WPt3S8 (P-3m1)

This crystal was modelled from TiPt3S8 (P-3m1; itself made from PtS2 by substitution) by replacing Ti by Hf, then replacing Hf by W.

The geometry is from r2SCAN+rVV10 (our DFT code, 500 eV cutoff) under symmetry constraints. Single-point runs followed with the hybrid HSE06 (our DFT code). Values from rVV10 (our DFT code) follow a separate relaxation.

Computing times, on virtual CPUs of a shared AMD EPYC server
Method | k-points | One run
r2SCAN+rVV10 (our DFT code) | 10×10×2 | 55 s on 1 CPU
r2SCAN+rVV10 (VASP) | 10×10×2 | not given
rVV10 (our DFT code) | 10×10×2 | 39 s on 1 CPU
r2SCAN (GPAW) | 10×10×2 | not given
SCAN+rVV10 (VASP) | 10×10×2 | not given
HSE03 (our DFT code) | 6×6×1 | 35 s on 2 CPUs
HSE06 (our DFT code) | 10×10×2 | 39 s on 8 CPUs
RPA@r2SCAN (VASP) | n/a | not given
One run is the wall time to compute the 12-atom cell from scratch, at fixed geometry with those k-points, plus any analysis of its bands, orbitals and charges, which differs between methods. The RPA's time for a cell covers about twenty starts of its program, on the primitive cell and several k-meshes, which count as one run.

A machine-learned potential finds that this structure, once disturbed, distorts and gains at least 38 meV per atom. The formation energy's elemental references include the S8 molecule. HSE06 tends to make a metal's bands too wide and its moments too large, so a GGA is often nearer to measurement. The density of states is a broadened average over interpolated bands, and can be 20% or more from the value at the Fermi level itself.

The crystal is trigonal (P-3m1). Its primitive cell in extended XYZ format, in Å:
12
Lattice="1.7392 -3.0124 0 1.7392 3.0124 0 0 0 21.7016" pbc="T T T"
S 1.739 -1.004 4.105
S 1.739 1.004 1.268
S 1.739 -1.004 9.436
S 1.739 1.004 6.641
S 1.739 -1.004 15.061
S 1.739 1.004 12.266
S 1.739 -1.004 20.433
S 1.739 1.004 17.597
W 0 0 10.851
Pt 0 0 0
Pt 0 0 5.372
Pt 0 0 16.33

Property | r2SCAN+rVV10 | HSE06 | rVV10
Formation energy (eV/atom) | −0.523 | n/a | −0.471
Volume per atom (Å³) | 18.95 | n/a | 19.37
Bulk modulus (GPa) | n/a | n/a | 51
Density of states within 0.4 eV of E_F (states/eV per atom) | 0.13 | 0.09 | 0.19
Shear modulus (GPa) | n/a | n/a | 32
Highest phonon at Γ (cm⁻¹) | 360 | n/a | 335

It has no band gap in r2SCAN+rVV10, and the states at the Fermi level are mainly W d and S p. It has none in HSE06 either. The tight-binding model GFN1-xTB disagrees on the volume per atom, giving 16.56 Å³. LDA in the program VASP disagrees on the volume per atom, giving 17.15 Å³.

At 0 K, r2SCAN+rVV10 finds no imaginary vibration at the zone centre. The RPA's numerical error is about 5 meV per atom in a crystal with a clear gap and 15 in one without, or at times three times that, so it doesn't resolve smaller differences. In RPA@r2SCAN (VASP), at the r2SCAN+rVV10 geometry, this crystal's formation energy from the elements is −0.475 eV/atom.